Tetragonal MoWNi8 from first principles

This crystal was modelled from MoNi4 (I4/m) by replacing 50% of the Mo by W in an ordered pattern.

How was it computed?
The geometry is from PBEsol (VASP, 450 eV cutoff) under symmetry constraints. Values from the machine-learned potential PET-OMAD-S follow a separate relaxation.

Computing times, on virtual CPUs of a shared Intel Xeon server
Method | k-points | One run
PBEsol (VASP) | 9×5×5 | 1.8 min on 1 CPU
PET-OMAD-S | n/a | under 1 s on 1 CPU
One run is the wall time to compute the 10-atom cell from scratch, at fixed geometry with those k-points, plus any analysis of its bands, orbitals and charges, which differs between methods.

The properties listed below are for a state with no moment on Ni. The thermal expansion is from quasi-harmonic theory to first order, for the perfect crystal. Against 85 measured crystals, PBEsol's mean coefficient was typically 8% off in insulators and 12% in metals, mostly too low, and one time in ten a quarter off or more. The phonons were computed in supercells, with k-meshes of their own and a smearing of 0.3 eV. The learned potential's expansion is only a rough guide: typically 10% off PBEsol's, and at times a third or more. A metal's electrons add a small part, which the learned potential leaves out. The heat capacity is that of harmonic phonons and any free electrons at the static lattice, with the work of expansion. Against 97 measured crystals, PBEsol's heat capacity was typically 1.5% off, and one time in ten 5% or more.

What does the calculation predict?
Method | Formation energy (eV/atom) | Volume per atom (Å³) | Mean linear thermal expansion coefficient at 300 K (10⁻⁶/K) | Heat capacity at constant pressure at 300 K (J/(K·mol of atoms))
PBEsol | −0.118 | 11.25 | 8.67 | 24.0
PET-OMAD-S | n/a | 11.27 | 9.45 | 23.5

It has no band gap in PBEsol, and the states at the Fermi level are mainly Ni d. The force field EAM has no result, as it relaxes the crystal to another structure.

What is known of its stability?
At 0 K, PBEsol finds no imaginary vibration at the zone centre.

Where are the atoms?
The crystal is tetragonal, P4/m (No. 83), with a = 5.661 Å, c = 3.509 Å. Its sites are Ni 4j (0.199, 0.400, 0), 4k (0.301, 0.099, 1/2); W 1a (0, 0, 0); Mo 1d (1/2, 1/2, 1/2).